Relaxed structures: CaZn2Si2

In CaZn2Si2, one Si atom in 10 was replaced by Al or As. All runs used one cell of 25 atoms, in which the atoms and the lattice relaxed.

CaZn2Si2 (I4/mmm), relaxed in r2SCAN:
{"group": "I4/mmm", "cell": {"a": 4.2, "c": 10.139}, "sites": [["Ca", "2a", 0, 0, 0], ["Si", "4e", 0, 0, 0.3846], ["Zn", "4d", 0, 0.5, 0.25]]}

CaZn2Si2 (I4/mmm), relaxed in HSE06:
{"group": "I4/mmm", "cell": {"a": 4.225, "c": 10.248}, "sites": [["Ca", "2a", 0, 0, 0], ["Si", "4e", 0, 0, 0.3857], ["Zn", "4d", 0, 0.5, 0.25]]}

Al substituting for Si in CaZn2Si2 (I4/mmm), 1 in 10, relaxed in r2SCAN:
{"group": "I4", "cell": {"a": 9.377, "c": 10.24}, "sites": [["Al", "2a", 0, 0, 0.2171], ["Ca", "2a", 0, 0, 0.5978], ["Ca", "8c", 0.1013, 0.6992, 0.1001], ["Si", "2a", 0, 0, 0.9807], ["Si", "8c", 0.0989, 0.6984, 0.7149], ["Si", "8c", 0.1012, 0.6988, 0.486], ["Zn", "4b", 0, 0.5, 0.3512], ["Zn", "8c", 0.1007, 0.2026, 0.3521], ["Zn", "8c", 0.1012, 0.1989, 0.8474]]}

Al substituting for Si in CaZn2Si2 (I4/mmm), 1 in 10, relaxed in PBEsol:
{"group": "I4", "cell": {"a": 9.309, "c": 10.178}, "sites": [["Al", "2a", 0, 0, 0.2174], ["Ca", "2a", 0, 0, 0.5978], ["Ca", "8c", 0.1013, 0.699, 0.0999], ["Si", "2a", 0, 0, 0.9805], ["Si", "8c", 0.0991, 0.6983, 0.7151], ["Si", "8c", 0.1014, 0.6988, 0.4856], ["Zn", "4b", 0, 0.5, 0.3511], ["Zn", "8c", 0.1008, 0.2031, 0.3526], ["Zn", "8c", 0.1011, 0.1991, 0.8473]]}

Al substituting for Si in CaZn2Si2 (I4/mmm), 1 in 10, relaxed in HSE06:
{"group": "I4", "cell": {"a": 9.434, "c": 10.349}, "sites": [["Al", "2a", 0, 0, 0.2153], ["Ca", "2a", 0, 0, 0.5984], ["Ca", "8c", 0.1015, 0.6991, 0.1], ["Si", "2a", 0, 0, 0.9812], ["Si", "8c", 0.0986, 0.6983, 0.7139], ["Si", "8c", 0.1012, 0.6988, 0.4873], ["Zn", "4b", 0, 0.5, 0.3513], ["Zn", "8c", 0.1004, 0.2022, 0.3521], ["Zn", "8c", 0.1014, 0.199, 0.8474]]}

As substituting for Si in CaZn2Si2 (I4/mmm), 1 in 10, relaxed in r2SCAN:
{"group": "I4", "cell": {"a": 9.405, "c": 10.253}, "sites": [["As", "2a", 0, 0, 0.2126], ["Ca", "2a", 0, 0, 0.6], ["Ca", "8c", 0.0982, 0.7018, 0.1012], ["Si", "2a", 0, 0, 0.9736], ["Si", "8c", 0.1005, 0.6984, 0.4844], ["Si", "8c", 0.1015, 0.6988, 0.7137], ["Zn", "4b", 0, 0.5, 0.349], ["Zn", "8c", 0.0993, 0.2009, 0.8462], ["Zn", "8c", 0.1038, 0.2074, 0.3585]]}

As substituting for Si in CaZn2Si2 (I4/mmm), 1 in 10, relaxed in PBEsol:
{"group": "I4", "cell": {"a": 9.318, "c": 10.231}, "sites": [["As", "2a", 0, 0, 0.2129], ["Ca", "2a", 0, 0, 0.6004], ["Ca", "8c", 0.0986, 0.7019, 0.1006], ["Si", "2a", 0, 0, 0.9733], ["Si", "8c", 0.101, 0.6977, 0.4849], ["Si", "8c", 0.1018, 0.6982, 0.7139], ["Zn", "4b", 0, 0.5, 0.3492], ["Zn", "8c", 0.0994, 0.201, 0.8455], ["Zn", "8c", 0.103, 0.2061, 0.3589]]}

As substituting for Si in CaZn2Si2 (I4/mmm), 1 in 10, relaxed in HSE06:
{"group": "I4", "cell": {"a": 9.469, "c": 10.343}, "sites": [["As", "2a", 0, 0, 0.2122], ["Ca", "2a", 0, 0, 0.6001], ["Ca", "8c", 0.0983, 0.7015, 0.1008], ["Si", "2a", 0, 0, 0.9757], ["Si", "8c", 0.1003, 0.6983, 0.4852], ["Si", "8c", 0.102, 0.6988, 0.7129], ["Zn", "4b", 0, 0.5, 0.3488], ["Zn", "8c", 0.099, 0.201, 0.8464], ["Zn", "8c", 0.1035, 0.2062, 0.3582]]}
